Computed properties of Pd2PtTe3Se3 (R3)

This crystal was modelled from PdTeSe (P3m1) by replacing 33.3% of the Pd by Pt in an ordered pattern.

Method
r2SCAN: meta-GGA DFT (our DFT code), gave the structure
HSE06: hybrid DFT (our DFT code), relaxed for itself
PBEsol: plane-wave DFT (our DFT code), relaxed for itself
MACE-MPA-0: machine-learned potential, relaxed for itself

Computing times, on virtual CPUs of a shared AMD EPYC server
Method | k-points | One run
r2SCAN (our DFT code) | 6×6×6 | 1.8 min on 1 CPU
r2SCAN (VASP) | 6×6×6 | not given
PBEsol (our DFT code) | 6×6×6 | 57 s on 1 CPU
r2SCAN (our DFT code, second run) | 6×6×6 | 66 s on 1 CPU
TM (VASP) | 6×6×6 | not given
HSE06 (our DFT code) | 6×6×6 | 79 s on 8 CPUs
MACE-MPA-0 | n/a | under 1 s on 1 CPU
One run is the wall time to compute the 9-atom cell from scratch, at fixed geometry with those k-points, plus any analysis of its bands, orbitals and charges, which differs between methods.

HSE06 tends to make a metal's bands too wide and its moments too large, so a GGA is often nearer to measurement. The density of states is a broadened average over interpolated bands, and can be 20% or more from the value at the Fermi level itself.

Structure
The crystal is trigonal (R3). Its primitive cell in fractional coordinates:
a, b, c = 6.465, 6.465, 6.465 Å; α, β, γ = 63.34°, 63.34°, 63.34°
Se 0.0801 0.7522 0.4136
Se 0.4136 0.0801 0.7522
Se 0.7522 0.4136 0.0801
Pt 0.9994 0.9994 0.9994
Pd 0.334 0.334 0.334
Pd 0.6664 0.6664 0.6664
Te 0.2413 0.5758 0.9104
Te 0.5758 0.9104 0.2413
Te 0.9104 0.2413 0.5758

Properties
Property | r2SCAN | HSE06 | PBEsol | MACE-MPA-0
Formation energy (eV/atom) | −0.356 | −0.392 | −0.369 | −0.354
Volume per atom (Å³) | 22.80 | 22.31 | 21.59 | 23.33
Bulk modulus (GPa) | n/a | n/a | 73 | 52
Density of states within 0.4 eV of E_F (states/eV per atom) | 0.39 | 0.31 | 0.42 | n/a
Shear modulus (GPa) | n/a | n/a | 32 | 20
Debye temperature from elasticity (K) | n/a | n/a | 228 | 185

It has no band gap in r2SCAN. It has none in HSE06 either.

Stability
At 0 K, r2SCAN finds no imaginary vibration at the zone centre. Its r2SCAN energy of mixing from PdTeSe and PtTeSe in the P3m1 structure is +3 meV/atom.